Relaxed structures: PbGe

In PbGe, every Pb atom was replaced by Si, Ti or Pt. Each began in the structure of PbGe, and the atoms and the lattice relaxed within its symmetry.

PtGe (F-43m), unstable to distortion according to a learned potential, relaxed in PBE (Quantum ESPRESSO):
{"group": "F-43m", "cell": {"a": 5.621}, "sites": [["Ge", "4d", 0.25, 0.25, 0.75], ["Pt", "4b", 0, 0, 0.5]]}

TiGe (F-43m), held on the lattice of PbGe, relaxed in PBE (Quantum ESPRESSO):
{"group": "F-43m", "cell": {"a": 6.439}, "sites": [["Ge", "4d", 0.25, 0.25, 0.75], ["Ti", "4b", 0, 0, 0.5]]}
